Computed properties of SnGeSi2O8 (C2)

SnGeSi2O8 was built from GeSiO4 (C2221; itself made from SiO2 by substitution) by replacing 50% of the Ge by Sn in an ordered pattern.

How was it computed?
We optimised the atoms and lattice with plane-wave PBE in our DFT code, keeping the symmetry. We then ran the hybrid HSE06@PBE (GPAW) on the result. For comparison we relaxed it with the machine-learned potential MACE-MPA-0.

Computing times, on virtual CPUs of a shared Intel Xeon (Granite Rapids) server
Method | k-points | One run
PBE (our DFT code) | 5×5×4 | 96 s on 1 CPU
r2SCAN (our DFT code) | 5×5×4 | 41 s on 1 CPU
HSE06@PBE (GPAW) | 3×3×2 | not given
MACE-MPA-0 | n/a | under 1 s on 1 CPU
One run is the wall time to compute the 12-atom cell from scratch, at fixed geometry with those k-points, plus any analysis of its bands, orbitals and charges, which differs between methods.

Where are the atoms?
data_SnGeSi2O8
_symmetry_space_group_name_H-M 'C2'
_symmetry_Int_Tables_number 5
_cell_length_a 7.291
_cell_length_b 7.273
_cell_length_c 7.36
_cell_angle_alpha 90
_cell_angle_beta 90.03
_cell_angle_gamma 90
loop_
_atom_site_label
_atom_site_fract_x
_atom_site_fract_y
_atom_site_fract_z
O1 0.4493 0.3244 0.2259
O2 0.0643 0.1824 0.6907
O3 0.1801 0.4593 0.436
O4 0.203 0.5315 0.0697
Si1 0.3127 0.4996 0.2614
Sn1 0 0.6933 0
Ge1 0 0.3124 0.5

What is known of its stability?
At 0 K, PBE finds no imaginary vibration at the zone centre.

What does the calculation predict?
Method | Band gap (eV) | Formation energy (eV/atom) | Volume per atom (Å³) | Bulk modulus (GPa)
PBE | 3.34 | −2.098 | 16.26 | 16
HSE06@PBE | 5.16 | n/a | n/a | n/a
MACE-MPA-0 | n/a | −2.297 | 16.75 | 18

In PBE the gap is direct; the valence edge is mainly O p; the conduction edge is mainly Sn s and O p. The force field rigid-ion Morse disagrees on the volume per atom, giving 19.55 Å³. Local-orbital LDA in the program CP2K disagrees on the volume per atom, giving 13.78 Å³.